Crystal record: K3Ta2BiO9 (P-3m1)

The starting structure is a calculated one from the Alexandria database (agm004673611).

Structure relaxed by HSE06 in our DFT code. Relaxed separately: r2SCAN (our DFT code), the machine-learned potential MACE-MPA-0 and SCAN+rVV10 (VASP).

Computing times, on virtual CPUs of a shared AMD EPYC server
Method | k-points | One run
HSE06 (our DFT code) | 5×5×4 | 39 s on 4 CPUs
HSE06 (VASP) | 3×3×3 | not given
r2SCAN (our DFT code) | 5×5×4 | 28 s on 1 CPU
SCAN+rVV10 (VASP) | 5×5×4 | not given
SCAN (VASP) | 5×5×4 | not given
HSE12 (VASP) | 3×3×2 | not given
MACE-MPA-0 | n/a | under 1 s on 1 CPU
One run is the wall time to compute the 15-atom cell from scratch, at fixed geometry with those k-points, plus any analysis of its bands, orbitals and charges, which differs between methods. Semilocal runs correct the energies, forces and stresses of HSE06 (VASP) for a coarse k-mesh, and a single run's time leaves them out.

Spin-orbit coupling is left out of the properties listed below, though the crystal holds Bi. SCAN+rVV10 is the meta-GGA SCAN with nonlocal correlation for dispersion forces. SCAN+rVV10 typically makes a semiconductor's gap 0.8 eV too narrow.

Property | HSE06 | r2SCAN | MACE-MPA-0 | SCAN+rVV10
Band gap (eV) | 3.15 | 1.94 | n/a | 1.83
Formation energy (eV/atom) | −2.166 | −2.359 | −2.288 | −2.399
Volume per atom (Å³) | 13.12 | 13.22 | 13.85 | 13.12
Bulk modulus (GPa) | n/a | n/a | 141 | n/a
Harmonic-mean electron mass (m_e) | n/a | 0.450 | n/a | n/a
Shear modulus (GPa) | n/a | n/a | 95 | n/a

In HSE06 the gap is indirect; the conduction edge is mainly O p, Bi s and Ta d.

At 0 K, PBEsol in our DFT code finds no imaginary vibration at the zone centre.

The crystal is trigonal (P-3m1). Its primitive cell in extended XYZ format, in Å:
15
Lattice="5.7026 0 0 -2.8513 4.9386 0 0 0 6.9897" pbc="T T T"
O 2.851 0 0
O -1.426 2.469 0
O 1.426 2.469 0
O -1.392 4.096 4.706
O 4.243 0.842 2.284
O 0 1.685 4.706
O 2.851 3.254 2.284
O 1.392 4.096 4.706
O 1.459 0.842 2.284
K 0 0 0
K 0 3.292 2.338
K 2.851 1.646 4.652
Ta 0 3.292 5.858
Ta 2.851 1.646 1.132
Bi 0 0 3.495

Ta has 6 O at 1.98 to 2.00 Å; Bi has 6 O at 2.07 Å.